Relaxed structures: Sn3S2Se

Superlattices of Sn3S2Se and Mg3S2Se were built with (11-20) interfaces. Each has n planes of Sn and then n of Mg, and n was varied. Indices refer to the conventional cell of the ordered crystal (P-3m1). On the cubic axes of the simpler crystal in which S and Se aren't told apart, (11-20) is of the type {110}. Each stands free: its atoms and lattice relaxed, so the two kinds of layer share one in-plane lattice. The two pure crystals are given unstrained, in the same structure.

Mg3S2Se (P-3m1), relaxed in PBE (VASP):
{"group": "P-3m1", "cell": {"a": 3.76, "c": 9.212}, "sites": [["Mg", "1b", 0, 0, 0.5], ["Mg", "2d", "1/3", "2/3", 0.8243], ["S", "2d", "1/3", "2/3", 0.3378], ["Se", "1a", 0, 0, 0]]}
